Relaxed structures: Ti2AgAl3

In Ti2AgAl3, every Ag atom was replaced by Ni, Cu, Rh or Pt. Each began in the structure of Ti2AgAl3, and the atoms and the lattice relaxed within its symmetry.

Ti2AgAl3 (P3m1), relaxed in MS-PBEl (VASP):
{"group": "P3m1", "cell": {"a": 2.947, "c": 13.488}, "sites": [["Ag", "1b", "1/3", "2/3", 0.6684], ["Al", "1a", 0, 0, 0.5044], ["Al", "1a", 0, 0, 0.9973], ["Al", "1c", "2/3", "1/3", 0.8297], ["Ti", "1b", "1/3", "2/3", 0.1671], ["Ti", "1c", "2/3", "1/3", 0.3331]]}

Ti2NiAl3 (P3m1), relaxed in PBEsol (our DFT code):
{"group": "P3m1", "cell": {"a": 2.851, "c": 12.888}, "sites": [["Al", "1a", 0, 0, 0.5241], ["Al", "1a", 0, 0, 0.9893], ["Al", "1c", "2/3", "1/3", 0.8095], ["Ni", "1b", "1/3", "2/3", 0.6677], ["Ti", "1b", "1/3", "2/3", 0.1685], ["Ti", "1c", "2/3", "1/3", 0.341]]}

Ti2NiAl3 (P3m1), relaxed in MS-PBEl (VASP):
{"group": "P3m1", "cell": {"a": 2.888, "c": 12.943}, "sites": [["Al", "1a", 0, 0, 0.5256], ["Al", "1a", 0, 0, 0.9879], ["Al", "1c", "2/3", "1/3", 0.8088], ["Ni", "1b", "1/3", "2/3", 0.668], ["Ti", "1b", "1/3", "2/3", 0.1684], ["Ti", "1c", "2/3", "1/3", 0.3413]]}

Ti2NiAl3 (P3m1), relaxed in HSE06 (our DFT code):
{"group": "P3m1", "cell": {"a": 2.881, "c": 12.859}, "sites": [["Al", "1a", 0, 0, 0.5256], ["Al", "1a", 0, 0, 0.9879], ["Al", "1c", "2/3", "1/3", 0.8088], ["Ni", "1b", "1/3", "2/3", 0.6675], ["Ti", "1b", "1/3", "2/3", 0.1701], ["Ti", "1c", "2/3", "1/3", 0.3401]]}

Ti2CuAl3 (P3m1), relaxed in r2SCAN (our DFT code):
{"group": "P3m1", "cell": {"a": 2.881, "c": 13.109}, "sites": [["Al", "1a", 0, 0, 0.517], ["Al", "1a", 0, 0, 0.9914], ["Al", "1c", "2/3", "1/3", 0.8173], ["Cu", "1b", "1/3", "2/3", 0.669], ["Ti", "1b", "1/3", "2/3", 0.1669], ["Ti", "1c", "2/3", "1/3", 0.3384]]}

Ti2CuAl3 (P3m1), relaxed in PBEsol (our DFT code):
{"group": "P3m1", "cell": {"a": 2.869, "c": 13.059}, "sites": [["Al", "1a", 0, 0, 0.5165], ["Al", "1a", 0, 0, 0.9924], ["Al", "1c", "2/3", "1/3", 0.8169], ["Cu", "1b", "1/3", "2/3", 0.6684], ["Ti", "1b", "1/3", "2/3", 0.1674], ["Ti", "1c", "2/3", "1/3", 0.3385]]}

Ti2CuAl3 (P3m1), relaxed in MS-PBEl (VASP):
{"group": "P3m1", "cell": {"a": 2.909, "c": 13.096}, "sites": [["Al", "1a", 0, 0, 0.5182], ["Al", "1a", 0, 0, 0.991], ["Al", "1c", "2/3", "1/3", 0.8161], ["Cu", "1b", "1/3", "2/3", 0.6689], ["Ti", "1b", "1/3", "2/3", 0.1671], ["Ti", "1c", "2/3", "1/3", 0.3388]]}

Ti2CuAl3 (P3m1), relaxed in HSE06 (our DFT code):
{"group": "P3m1", "cell": {"a": 2.9, "c": 13.112}, "sites": [["Al", "1a", 0, 0, 0.5153], ["Al", "1a", 0, 0, 0.9924], ["Al", "1c", "2/3", "1/3", 0.8185], ["Cu", "1b", "1/3", "2/3", 0.6685], ["Ti", "1b", "1/3", "2/3", 0.1689], ["Ti", "1c", "2/3", "1/3", 0.3363]]}

Ti2RhAl3 (P3m1), relaxed in MS-PBEl (VASP):
{"group": "P3m1", "cell": {"a": 2.916, "c": 13.112}, "sites": [["Al", "1a", 0, 0, 0.5201], ["Al", "1a", 0, 0, 0.9911], ["Al", "1c", "2/3", "1/3", 0.8133], ["Rh", "1b", "1/3", "2/3", 0.6681], ["Ti", "1b", "1/3", "2/3", 0.1686], ["Ti", "1c", "2/3", "1/3", 0.3388]]}

Ti2PtAl3 (P3m1), relaxed in PBEsol (our DFT code):
{"group": "P3m1", "cell": {"a": 2.908, "c": 13.082}, "sites": [["Al", "1a", 0, 0, 0.5137], ["Al", "1a", 0, 0, 0.9933], ["Al", "1c", "2/3", "1/3", 0.8205], ["Pt", "1b", "1/3", "2/3", 0.6684], ["Ti", "1b", "1/3", "2/3", 0.168], ["Ti", "1c", "2/3", "1/3", 0.3362]]}

Ti2PtAl3 (P3m1), relaxed in MS-PBEl (VASP):
{"group": "P3m1", "cell": {"a": 2.937, "c": 13.137}, "sites": [["Al", "1a", 0, 0, 0.5161], ["Al", "1a", 0, 0, 0.9916], ["Al", "1c", "2/3", "1/3", 0.8192], ["Pt", "1b", "1/3", "2/3", 0.6686], ["Ti", "1b", "1/3", "2/3", 0.1676], ["Ti", "1c", "2/3", "1/3", 0.3369]]}

Ti2PtAl3 (P3m1), relaxed in HSE06 (our DFT code):
{"group": "P3m1", "cell": {"a": 2.934, "c": 13.075}, "sites": [["Al", "1a", 0, 0, 0.5159], ["Al", "1a", 0, 0, 0.9917], ["Al", "1c", "2/3", "1/3", 0.8191], ["Pt", "1b", "1/3", "2/3", 0.6684], ["Ti", "1b", "1/3", "2/3", 0.1693], ["Ti", "1c", "2/3", "1/3", 0.3357]]}

Ti2NiAl3 (P3m1), held on the lattice of Ti2AgAl3, relaxed in r2SCAN (our DFT code):
{"group": "P3m1", "cell": {"a": 2.923, "c": 13.52}, "sites": [["Al", "1a", 0, 0, 0.5261], ["Al", "1a", 0, 0, 0.9894], ["Al", "1c", "2/3", "1/3", 0.8067], ["Ni", "1b", "1/3", "2/3", 0.6676], ["Ti", "1b", "1/3", "2/3", 0.1697], ["Ti", "1c", "2/3", "1/3", 0.3405]]}

Ti2NiAl3 (P3m1), held on the lattice of Ti2AgAl3, relaxed in PBEsol (our DFT code):
{"group": "P3m1", "cell": {"a": 2.91, "c": 13.445}, "sites": [["Al", "1a", 0, 0, 0.5255], ["Al", "1a", 0, 0, 0.9909], ["Al", "1c", "2/3", "1/3", 0.806], ["Ni", "1b", "1/3", "2/3", 0.6667], ["Ti", "1b", "1/3", "2/3", 0.1704], ["Ti", "1c", "2/3", "1/3", 0.3405]]}

Ti2NiAl3 (P3m1), held on the lattice of Ti2AgAl3, relaxed in MS-PBEl (VASP):
{"group": "P3m1", "cell": {"a": 2.947, "c": 13.487}, "sites": [["Al", "1a", 0, 0, 0.5267], ["Al", "1a", 0, 0, 0.9895], ["Al", "1c", "2/3", "1/3", 0.8055], ["Ni", "1b", "1/3", "2/3", 0.6666], ["Ti", "1b", "1/3", "2/3", 0.1706], ["Ti", "1c", "2/3", "1/3", 0.341]]}

Ti2NiAl3 (P3m1), held on the lattice of Ti2AgAl3, relaxed in HSE06 (our DFT code):
{"group": "P3m1", "cell": {"a": 2.937, "c": 13.51}, "sites": [["Al", "1a", 0, 0, 0.5269], ["Al", "1a", 0, 0, 0.9905], ["Al", "1c", "2/3", "1/3", 0.8052], ["Ni", "1b", "1/3", "2/3", 0.6665], ["Ti", "1b", "1/3", "2/3", 0.1722], ["Ti", "1c", "2/3", "1/3", 0.3388]]}
